Crystal record: MnIr5In2B2 (P4/mbm)

The starting structure is that of Mg2Ir5CoB2 (P4/mbm), with Co replaced by Mn, and Mg replaced by In.

Method
VASP relaxed the atoms and the lattice in PBE, with PBE PAW potentials (B, Mn_pv, In_d, Ir), a 520 eV cutoff, Gaussian smearing of 0.1 eV and 3×3×9 k-points along the computed cell's own vectors. The spins are collinear and spin–orbit coupling is left out, so no moment has an orbital part. An atom's moment is the part within a sphere round it, so the atoms' moments needn't add up to the cell's. In a test, such moments on V to Ni lay typically 0.2 to 0.4 μB from measured ordered moments. In a test, a search of spin orders like the one below ended with antiparallel spins for three in four known antiferromagnets, and with parallel ones for seven in eight ferromagnets.

Computing times, on virtual CPUs of a shared Intel Xeon server
Method | k-points | Work | Runs | Total CPU time
PBE (VASP) | 3×3×9 | 1 cell of 20 atoms, relaxed | 6 | 95 min
A total includes any relaxation, mostly from another method's geometry, and further runs for band edges, spin states, other properties or references, whose cells and meshes can differ.

The PBE formation energy is against the pure elements, each relaxed by the same method, and has no fitted corrections. In a test on known compounds, such values lay typically 0.05 eV per atom from measured enthalpies, and over 0.18 in one case of ten. It doesn't show whether the crystal is stable against other compounds.

Structure
The crystal is tetragonal (P4/mbm). Its 20-atom cell in POSCAR format:
MnIr5In2B2
1.0
9.6739 0 0
0 9.6739 0
0 0 2.9759
B Mn In Ir
4 2 4 10
Direct
0.6247 0.1247 0
0.3753 0.8753 0
0.1247 0.3753 0
0.8753 0.6247 0
0.5 0.5 0
0 0 0
0.8209 0.3209 0
0.1791 0.6791 0
0.3209 0.1791 0
0.6791 0.8209 0
0.5 0 0.5
0 0.5 0.5
0.7187 0.5689 0.5
0.2813 0.4311 0.5
0.2187 0.9311 0.5
0.7813 0.0689 0.5
0.4311 0.7187 0.5
0.5689 0.2813 0.5
0.0689 0.2187 0.5
0.9311 0.7813 0.5

Spin moments in μB, in the same order of atoms:
PBE: 0.00 0.00 0.00 0.00 3.62 −3.62 0.00 0.00 0.00 0.00 0.00 0.00 0.06 0.06 −0.06 −0.06 0.06 0.06 −0.06 −0.06

Results
Property | Method and value
Net spin moment of the 20-atom cell | PBE gives 0.00 μB
Formation energy | PBE gives −0.133 eV/atom
Volume | PBE gives 13.92 Å³ per atom

In PBE the state given has antiparallel spins that cancel, and no gap or one of under 0.1 eV. Its spins started with sizes of 4 μB on Mn. The crystal was first relaxed from a start with parallel spins, and one other pattern of signs was then tried at that geometry. That lay 10 meV per atom of Mn below the first state, so it was relaxed in its turn and is the one given. The first had parallel spins, with a net moment of 8.06 μB for this cell. An order that wasn't tried may lie lower. The relaxation kept the symmetry of the atoms and their starting spins. Any distortions of under 0.02 Å were then averaged out.